Relaxed structures: CrMnB8

In CrMnB8, every Cr atom was replaced by V, Mo or W. Each began in the structure of CrMnB8, and the atoms and the lattice relaxed within its symmetry.

CrMnB8 (P2/m), spin-polarized, relaxed in PBE (VASP):
{"group": "P2/m", "cell": {"a": 4.664, "b": 2.895, "c": 5.413, "beta": 90.1}, "sites": [["B", "2m", 0.1661, 0, 0.6319], ["B", "2m", 0.2305, 0, 0.3197], ["B", "2n", 0.2718, 0.5, 0.8172], ["B", "2n", 0.3355, 0.5, 0.1325], ["Cr", "1a", 0, 0, 0], ["Mn", "1h", 0.5, 0.5, 0.5]]}

WMnB8 (P2/m), held on the lattice of CrMnB8, spin-polarized, relaxed in PBE (VASP):
{"group": "P2/m", "cell": {"a": 4.664, "b": 2.895, "c": 5.413, "beta": 90.1}, "sites": [["B", "2m", 0.1682, 0, 0.6246], ["B", "2m", 0.243, 0, 0.3263], ["B", "2n", 0.2804, 0.5, 0.8101], ["B", "2n", 0.3456, 0.5, 0.1341], ["Mn", "1h", 0.5, 0.5, 0.5], ["W", "1a", 0, 0, 0]]}
